Relaxed structures: TaFe2

In TaFe2, one Ta atom in 8 was replaced by V or Nb. All runs used one cell of 24 atoms, in which the atoms and the lattice relaxed.

V substituting for Ta in TaFe2 (Fd-3m), 1 in 8, spin-polarized, relaxed in PBEsol (VASP) (doubtful):
{"group": "P-43m", "cell": {"a": 6.672}, "sites": [["Fe", "4e", 0.1248, 0.1248, 0.8752], ["Fe", "12i", 0.1268, 0.3757, 0.6243], ["Ta", "3d", 0, 0, 0.5], ["Ta", "4e", 0.2555, 0.2555, 0.2555], ["V", "1b", 0.5, 0.5, 0.5]]}

Nb substituting for Ta in TaFe2 (Fd-3m), 1 in 8, spin-polarized, relaxed in PBEsol (VASP):
{"group": "P-43m", "cell": {"a": 6.705}, "sites": [["Fe", "4e", 0.125, 0.125, 0.875], ["Fe", "12i", 0.1243, 0.3748, 0.6252], ["Nb", "1b", 0.5, 0.5, 0.5], ["Ta", "3d", 0, 0, 0.5], ["Ta", "4e", 0.2505, 0.2505, 0.2505]]}
